Relaxed structures: Mn2Zn5Ga

In Mn2Zn5Ga, one Ga atom in 4 was replaced by In or Hg. All runs used one cell of 32 atoms, in which the atoms and the lattice relaxed.

Mn2Zn5Ga (Pbam), spin-polarized, relaxed in PBEsol:
{"group": "Pbam", "cell": {"a": 5.318, "b": 10.632, "c": 3.715}, "sites": [["Ga", "2d", 0, 0.5, 0.5], ["Mn", "4g", 0.2352, 0.3796, 0], ["Zn", "2b", 0, 0, 0.5], ["Zn", "4g", 0.2349, 0.13, 0], ["Zn", "4h", 0.0141, 0.7525, 0.5]]}

In substituting for Ga in Mn2Zn5Ga (Pbam), 1 in 4, spin-polarized, relaxed in PBEsol:
{"group": "C2/m", "cell": {"a": 10.701, "b": 7.474, "c": 10.698, "beta": 90.26}, "sites": [["Ga", "2d", 0, 0.5, 0.5], ["Ga", "4i", 0.2497, 0, 0.0001], ["In", "2c", 0, 0, 0.5], ["Mn", "8j", 0.1213, 0.259, 0.3748], ["Mn", "8j", 0.1324, 0.2509, 0.8805], ["Zn", "2a", 0, 0, 0], ["Zn", "2b", 0, 0.5, 0], ["Zn", "4i", 0.006, 0, 0.7572], ["Zn", "4i", 0.0068, 0.5, 0.7548], ["Zn", "4i", 0.2418, 0, 0.2513], ["Zn", "4i", 0.2462, 0.5, 0.2504], ["Zn", "4i", 0.2473, 0.5, 0.5013], ["Zn", "8j", 0.1178, 0.2507, 0.1283], ["Zn", "8j", 0.1327, 0.254, 0.6325]]}

In substituting for Ga in Mn2Zn5Ga (Pbam), 1 in 4, spin-polarized, relaxed in r2SCAN (doubtful):
{"group": "C2/m", "cell": {"a": 10.905, "b": 7.621, "c": 10.884, "beta": 90.25}, "sites": [["Ga", "2d", 0, 0.5, 0.5], ["Ga", "4i", 0.2498, 0, 0], ["In", "2c", 0, 0, 0.5], ["Mn", "8j", 0.1225, 0.2589, 0.3743], ["Mn", "8j", 0.1314, 0.2507, 0.8798], ["Zn", "2a", 0, 0, 0], ["Zn", "2b", 0, 0.5, 0], ["Zn", "4i", 0.0045, 0, 0.7572], ["Zn", "4i", 0.0058, 0.5, 0.7549], ["Zn", "4i", 0.2429, 0, 0.2509], ["Zn", "4i", 0.2473, 0.5, 0.5017], ["Zn", "4i", 0.2476, 0.5, 0.2504], ["Zn", "8j", 0.1186, 0.2509, 0.128], ["Zn", "8j", 0.1317, 0.2545, 0.6323]]}

Hg substituting for Ga in Mn2Zn5Ga (Pbam), 1 in 4, spin-polarized, relaxed in PBEsol:
{"group": "C2/m", "cell": {"a": 10.686, "b": 7.487, "c": 10.684, "beta": 90.43}, "sites": [["Ga", "2d", 0, 0.5, 0.5], ["Ga", "4i", 0.2497, 0, 0.0003], ["Hg", "2c", 0, 0, 0.5], ["Mn", "8j", 0.1228, 0.2619, 0.3741], ["Mn", "8j", 0.1322, 0.2506, 0.8801], ["Zn", "2a", 0, 0, 0], ["Zn", "2b", 0, 0.5, 0], ["Zn", "4i", 0.0049, 0, 0.7557], ["Zn", "4i", 0.0068, 0.5, 0.7551], ["Zn", "4i", 0.2421, 0, 0.2515], ["Zn", "4i", 0.2471, 0.5, 0.2502], ["Zn", "4i", 0.2492, 0.5, 0.5024], ["Zn", "8j", 0.118, 0.2506, 0.1282], ["Zn", "8j", 0.1313, 0.2535, 0.6316]]}

Hg substituting for Ga in Mn2Zn5Ga (Pbam), 1 in 4, spin-polarized, relaxed in r2SCAN (doubtful):
{"group": "C2/m", "cell": {"a": 10.895, "b": 7.63, "c": 10.888, "beta": 90.36}, "sites": [["Ga", "2d", 0, 0.5, 0.5], ["Ga", "4i", 0.2498, 0, 0.9998], ["Hg", "2c", 0, 0, 0.5], ["Mn", "8j", 0.1237, 0.2608, 0.3738], ["Mn", "8j", 0.1312, 0.2507, 0.8797], ["Zn", "2a", 0, 0, 0], ["Zn", "2b", 0, 0.5, 0], ["Zn", "4i", 0.0039, 0, 0.7559], ["Zn", "4i", 0.006, 0.5, 0.7551], ["Zn", "4i", 0.2434, 0, 0.2505], ["Zn", "4i", 0.2487, 0.5, 0.2502], ["Zn", "4i", 0.2487, 0.5, 0.5028], ["Zn", "8j", 0.1187, 0.2507, 0.1277], ["Zn", "8j", 0.1306, 0.254, 0.6317]]}
